Relaxed structures: Na2Li2TeSe3

In Na2Li2TeSe3 at 0.5 GPa, every Na atom was replaced by K or Rb. Each began in the structure of Na2Li2TeSe3, and the atoms and the lattice relaxed at 0.5 GPa within its symmetry.

K2Li2TeSe3 (P3m1), at 0.5 GPa, relaxed in PBE (Quantum ESPRESSO):
{"group": "P3m1", "cell": {"a": 4.842, "c": 11.358}, "sites": [["K", "1a", 0, 0, 0.9999], ["K", "1b", "1/3", "2/3", 0.2669], ["Li", "1a", 0, 0, 0.5011], ["Li", "1c", "2/3", "1/3", 0.7466], ["Se", "1b", "1/3", "2/3", 0.8398], ["Se", "1c", "2/3", "1/3", 0.1593], ["Se", "1c", "2/3", "1/3", 0.3787], ["Te", "1b", "1/3", "2/3", 0.6078]]}

Rb2Li2TeSe3 (P3m1), at 0.5 GPa, relaxed in PBE (Quantum ESPRESSO):
{"group": "P3m1", "cell": {"a": 5.026, "c": 11.62}, "sites": [["Li", "1a", 0, 0, 0.5023], ["Li", "1c", "2/3", "1/3", 0.7338], ["Rb", "1a", 0, 0, 0.9995], ["Rb", "1b", "1/3", "2/3", 0.2728], ["Se", "1b", "1/3", "2/3", 0.8335], ["Se", "1c", "2/3", "1/3", 0.168], ["Se", "1c", "2/3", "1/3", 0.3827], ["Te", "1b", "1/3", "2/3", 0.6074]]}
